Computed properties of PbSc4Te7 (P-3m1)

PbSc4Te7 was built from GeSb4Te7 (P-3m1) by replacing Sb by Sc, then replacing Ge by Pb.

How was it computed?
Structure relaxed by rev-vdW-DF2 in the program Quantum ESPRESSO. Also run on that structure: the hybrid PBE0 (VASP), r2SCAN (VASP) and PBE (GPAW).

Computing times, on virtual CPUs of a shared server
Method | k-points | One run
rev-vdW-DF2 (Quantum ESPRESSO) | 7×7×1 | 9 min on 8 CPUs
PBE (GPAW) | 7×7×1 | not given
r2SCAN (VASP) | 7×7×1 | not given
PBE0 (VASP) | 4×4×1 | not given
One run is the wall time to compute the 12-atom cell from scratch, at fixed geometry with those k-points, plus any analysis of its bands, orbitals and charges, which differs between methods.

The PBE0 k-mesh misses a band edge, which was reached by a step of 0.27 eV along the rev-vdW-DF2 bands. Spin-orbit coupling is left out of the properties listed below, though the crystal holds Pb and Te.

What does the calculation predict?
Property | Method and value
Band gap (eV) | rev-vdW-DF2 gives 0.46, PBE0 gives 1.62, r2SCAN gives 0.66, PBE gives 0.41
Formation energy (eV/atom) | rev-vdW-DF2 gives −1.073
Volume per atom (Å³) | rev-vdW-DF2 gives 30.60
Harmonic-mean electron mass (m_e) | r2SCAN gives 0.777, PBE gives 0.751
Harmonic-mean hole mass (m_e) | r2SCAN gives 0.44, PBE gives 0.45

In rev-vdW-DF2 the gap is indirect; the valence edge is mainly Te p; the conduction edge is mainly Sc d. In VASP, rev-vdW-DF2 gives a band gap of 0.38 eV.

Where are the atoms?
Trigonal, P-3m1 (No. 164), with a = 4.184 Å, c = 24.229 Å
Pb 1b (0, 0, 1/2)
Sc 2d (2/3, 1/3, 0.0775), 2d (2/3, 1/3, 0.3364)
Te 2d (1/3, 2/3, 0.1394), 2c (0, 0, 0.2746), 2d (1/3, 2/3, 0.4129), 1a (0, 0, 0)

Sc has 6 Te at 2.84 to 3.06 Å.